Relaxed structures: MgZn2Ge3As6

In MgZn2Ge3As6, a fraction x of the Zn atoms was replaced by Cd. Every composition used one cell of 12 atoms with 2 of these sites, and the atoms and the lattice relaxed.

MgZn2Ge3As6 (C2), relaxed in r2SCAN+SOC:
{"group": "C2", "cell": {"a": 12.906, "b": 5.662, "c": 8.102, "beta": 109.7}, "sites": [["As", "4c", 0.0013, 0.2591, 0.256], ["As", "4c", 0.1689, 0.7534, 0.5797], ["As", "4c", 0.1705, 0.7376, 0.0864], ["Ge", "2b", 0, 0.0031, 0.5], ["Ge", "4c", 0.1676, 0.4989, 0.8294], ["Mg", "2a", 0, 0.9985, 0], ["Zn", "4c", 0.1671, 0.5002, 0.3358]]}

MgZn2Ge3As6 (C2), relaxed in HSE12s:
{"group": "C2", "cell": {"a": 12.977, "b": 5.654, "c": 8.128, "beta": 110.15}, "sites": [["As", "4c", 0.0001, 0.2576, 0.7439], ["As", "4c", 0.1675, 0.7529, 0.5813], ["As", "4c", 0.1709, 0.7396, 0.0846], ["Ge", "2b", 0, 0.0023, 0.5], ["Ge", "4c", 0.1675, 0.4992, 0.8299], ["Mg", "2a", 0, 0.9989, 0], ["Zn", "4c", 0.167, 0.5002, 0.3351]]}

MgZnCdGe3As6 (P1), relaxed in PBEsol:
12
Lattice="-4.0269 4.027 0.0022 0.0009 -4.0229 5.9169 4.025 4.0284 5.9213" pbc="T T T"
As 0.026 1.965 1.582
Ge -2.001 2.014 2.971
Ge 2.028 2.043 3.004
As -2.031 -0.026 4.343
As -1.923 4.034 4.439
As 1.931 4.067 4.425
Cd -0.001 -0.01 5.932
Zn 0.012 4.048 5.924
Mg 4.007 4.009 5.906
As -0.029 2.111 7.396
As 0.008 5.977 7.419
Ge 1.992 2.009 8.827

MgZnCdGe3As6 (P1), relaxed in r2SCAN+SOC:
12
Lattice="-4.0306 4.0307 0.0022 0.0005 -4.0269 5.9483 4.0278 4.0312 5.9517" pbc="T T T"
As 0.024 1.964 1.597
Ge -2.005 2.011 2.98
Ge 2.027 2.042 3.018
As -2.042 -0.022 4.359
As -1.923 4.033 4.444
As 1.941 4.065 4.443
Mg 4.012 4.014 5.94
Cd 0 -0.007 5.96
Zn 0.012 4.05 5.955
As -0.028 2.113 7.453
As 0.002 5.99 7.463
Ge 1.994 2.01 8.881

MgZnCdGe3As6 (P1), relaxed in HSE12s:
12
Lattice="-4.0216 4.0217 0.0015 0.0007 -4.0188 5.9812 4.0199 4.0222 5.9841" pbc="T T T"
As 0.021 1.96 1.612
Ge -2.002 2.008 2.995
Ge 2.022 2.033 3.028
As -2.041 -0.018 4.376
As -1.927 4.023 4.448
Cd -0.002 -0.008 5.991
Zn 0.013 4.041 5.987
Mg 4.004 4.006 5.974
As -0.022 2.098 7.514
As 0.004 5.988 7.522
Ge 1.994 2.007 8.936
As 1.95 0.033 10.429

MgZnCdGe3As6 (P1), relaxed in HSE06:
12
Lattice="-4.0294 4.0292 0.0016 0.0009 -4.026 5.9775 4.0274 4.0294 5.9806" pbc="T T T"
As 0.022 1.963 1.608
Ge -2.005 2.012 2.994
Ge 2.027 2.037 3.027
As -2.043 -0.019 4.377
As -1.929 4.031 4.452
Cd -0.002 -0.009 5.988
Zn 0.013 4.049 5.984
Mg 4.011 4.013 5.97
As -0.023 2.104 7.502
As 0.004 5.995 7.512
Ge 1.997 2.011 8.929
As 1.951 0.035 10.428

MgCd2Ge3As6 (C2), relaxed in PBEsol:
{"group": "C2", "cell": {"a": 13.458, "b": 5.714, "c": 8.358, "beta": 111.7}, "sites": [["As", "4c", 0.0069, 0.2465, 0.7472], ["As", "4c", 0.1623, 0.7497, 0.5858], ["As", "4c", 0.1702, 0.7536, 0.0739], ["Cd", "4c", 0.1645, 0.4994, 0.3275], ["Ge", "2b", 0, 0.0001, 0.5], ["Ge", "4c", 0.1671, 0.5002, 0.8315], ["Mg", "2a", 0, 0.0011, 0]]}

MgCd2Ge3As6 (C2), relaxed in r2SCAN+SOC:
{"group": "C2", "cell": {"a": 13.52, "b": 5.722, "c": 8.385, "beta": 111.91}, "sites": [["As", "4c", 0.0073, 0.2456, 0.7473], ["As", "4c", 0.1613, 0.7493, 0.5876], ["As", "4c", 0.1705, 0.7549, 0.0738], ["Cd", "4c", 0.165, 0.4996, 0.3287], ["Ge", "2b", 0, 0.0002, 0.5], ["Ge", "4c", 0.1668, 0.5, 0.8326], ["Mg", "2a", 0, 0.0008, 0]]}

MgCd2Ge3As6 (C2), relaxed in HSE12s:
{"group": "C2", "cell": {"a": 13.54, "b": 5.711, "c": 8.387, "beta": 112.13}, "sites": [["As", "4c", 0.0079, 0.2455, 0.7469], ["As", "4c", 0.1607, 0.7491, 0.5881], ["As", "4c", 0.1709, 0.7553, 0.0732], ["Cd", "4c", 0.165, 0.4995, 0.3286], ["Ge", "2b", 0, 0.9998, 0.5], ["Ge", "4c", 0.1668, 0.5002, 0.8326], ["Mg", "2a", 0, 0.0009, 0]]}

MgCd2Ge3As6 (C2), relaxed in HSE06:
{"group": "C2", "cell": {"a": 13.545, "b": 5.722, "c": 8.394, "beta": 112.03}, "sites": [["As", "4c", 0.0077, 0.2456, 0.7471], ["As", "4c", 0.161, 0.7492, 0.5878], ["As", "4c", 0.1707, 0.7551, 0.0734], ["Cd", "4c", 0.1649, 0.4996, 0.3285], ["Ge", "2b", 0, 0.9999, 0.5], ["Ge", "4c", 0.1668, 0.5002, 0.8326], ["Mg", "2a", 0, 0.0009, 0]]}
